Relaxed structures: MnCoSi

Films of MnCoSi with (010) faces were cut to different thicknesses. Each has the bulk's composition, and bare surfaces. The in-plane lattice was held at the bulk's, and all atoms relaxed.

MnCoSi (Pnma), spin-polarized, relaxed in LDA (Quantum ESPRESSO):
{"group": "Pnma", "cell": {"a": 5.512, "b": 3.548, "c": 6.671}, "sites": [["Co", "4c", 0.1518, 0.25, 0.5588], ["Mn", "4c", 0.0314, 0.25, 0.1867], ["Si", "4c", 0.244, 0.75, 0.3772]]}

The (010) surface of MnCoSi (Pnma), 3.5 Å film, spin-polarized, relaxed in LDA (Quantum ESPRESSO):
12
Lattice="6.6704 0 0 0 5.5133 0 0 0 14.7723" pbc="T T F"
Co 0.712 1.494 6.303
Co 2.623 4.251 6.303
Si 3.049 1.017 6.417
Si 0.286 3.773 6.417
Mn 5.325 0.074 6.85
Mn 4.681 2.831 6.85
Mn 1.99 2.682 7.922
Mn 1.346 5.439 7.922
Si 6.384 1.74 8.355
Si 3.621 4.497 8.355
Co 4.047 1.262 8.469
Co 5.959 4.019 8.469

The (010) surface of MnCoSi (Pnma), 5.3 Å film, spin-polarized, relaxed in LDA (Quantum ESPRESSO):
18
Lattice="6.6704 0 0 0 5.5133 0 0 0 16.5446" pbc="T T F"
Si 2.725 1.361 6.358
Si 0.61 4.118 6.358
Co 0.52 1.854 6.503
Co 2.815 4.61 6.503
Mn 4.745 2.669 6.575
Mn 5.261 5.426 6.575
Mn 1.384 0.088 8.272
Co 3.774 0.869 8.272
Si 6.007 1.394 8.272
Mn 1.951 2.844 8.272
Co 6.232 3.626 8.272
Si 3.999 4.151 8.272
Co 0.52 1.854 10.041
Mn 4.745 2.669 9.97
Co 2.815 4.61 10.041
Mn 5.261 5.426 9.97
Si 2.725 1.361 10.186
Si 0.61 4.118 10.186

The (010) surface of MnCoSi (Pnma), 7.1 Å film, spin-polarized, relaxed in LDA (Quantum ESPRESSO):
24
Lattice="6.6704 0 0 0 5.5133 0 0 0 18.3168" pbc="T T F"
Si 2.71 1.327 6.333
Si 0.625 4.083 6.333
Co 0.462 1.806 6.542
Mn 4.727 2.665 6.539
Co 2.874 4.563 6.542
Mn 5.278 5.422 6.539
Mn 1.314 0.139 8.163
Mn 2.021 2.896 8.163
Co 3.754 0.832 8.252
Si 5.888 1.389 8.326
Co 6.251 3.589 8.252
Si 4.118 4.146 8.326
Si 2.553 1.367 9.991
Si 0.782 4.124 9.991
Co 0.419 1.925 10.065
Co 2.916 4.681 10.065
Mn 4.65 2.618 10.154
Mn 5.356 5.374 10.154
Mn 1.392 0.091 11.778
Co 3.797 0.951 11.774
Mn 1.943 2.848 11.778
Co 6.209 3.707 11.774
Si 6.045 1.43 11.984
Si 3.961 4.187 11.984
